Hf3TiBi2As2 (P-6m2)

This crystal was derived from Hf3ZrBi2As2 (P3m1) by replacing Zr by Ti, then rearranging the Ti and Hf atoms into a pattern of space group P-6m2.

How was it computed?
We optimised the atoms and lattice with plane-wave r2SCAN in our DFT code, keeping the symmetry. We then ran the hybrid HSE06 (our DFT code) on the result. For comparison we relaxed it with PBEsol (our DFT code).

Computing times, on virtual CPUs of a shared AMD EPYC server
Method | k-points | One run
r2SCAN (our DFT code) | 10×10×1 | 3.2 min on 1 CPU
r2SCAN (VASP) | 10×10×1 | not given
PBEsol (our DFT code) | 10×10×1 | 1.9 min on 1 CPU
r2SCAN+SOC (our DFT code) | 10×10×1 | 2.5 min on 4 CPUs
HSE06 (our DFT code) | 10×10×1 | 2.5 min on 12 CPUs
PBEsol+DMFT (w2dynamics) | 10×10×2 | not given
One run is the wall time to compute the 16-atom cell from scratch, at fixed geometry with those k-points, plus any analysis of its bands, orbitals and charges, which differs between methods. DMFT's k-points and times are for primitive cells, which can have fewer atoms, and one run covers its bands and all the iterations of its loop.

HSE06 tends to make a metal's bands too wide and its moments too large, so a GGA is often nearer to measurement. The density of states is a broadened average over interpolated bands, and can be 20% or more from the value at the Fermi level itself. The k-mesh alone can make changes of about 3% in the density of states, so its trend here is hardly resolved.

Where are the atoms?
{"space_group": "P-6m2 (No. 187)", "abc_angstrom": [3.904, 3.904, 26.425], "angles": [90, 90, 120], "sites": [["As", "2h", 0.3333, 0.6667, 0.1173], ["As", "2h", 0.3333, 0.6667, 0.3726], ["Ti", "2g", 0, 0, 0.0705], ["Hf", "2g", 0, 0, 0.4254], ["Hf", "2i", 0.6667, 0.3333, 0.3199], ["Hf", "2i", 0.6667, 0.3333, 0.1707], ["Bi", "1e", 0.6667, 0.3333, 0], ["Bi", "1f", 0.6667, 0.3333, 0.5], ["Bi", "2g", 0, 0, 0.2453]]}

What does the calculation predict?
Formation energy (eV/atom): r2SCAN gives −0.719, PBEsol gives −0.668
Volume per atom (Å³): r2SCAN gives 21.80, PBEsol gives 21.23
Density of states within 0.4 eV of E_F (states/eV per atom): r2SCAN gives 0.35, HSE06 gives 0.28, PBEsol gives 0.36

It has no band gap in r2SCAN, and the states at the Fermi level are mainly Hf d and Ti d. It has none in HSE06 either. Dynamical mean-field theory (PBEsol+DMFT in w2dynamics; U = 3.7 eV and J = 0.57 eV on Ti d; a static U of 2 eV on As p) describes the paramagnet at 600 K. Such results depend on U and J, and some true Mott insulators stay metals. The paramagnet is a Fermi liquid. It has a mass enhancement of 1.1 and no large unscreened d moment.

What is known of its stability?
At 0 K, PBEsol finds no imaginary vibration at the zone centre.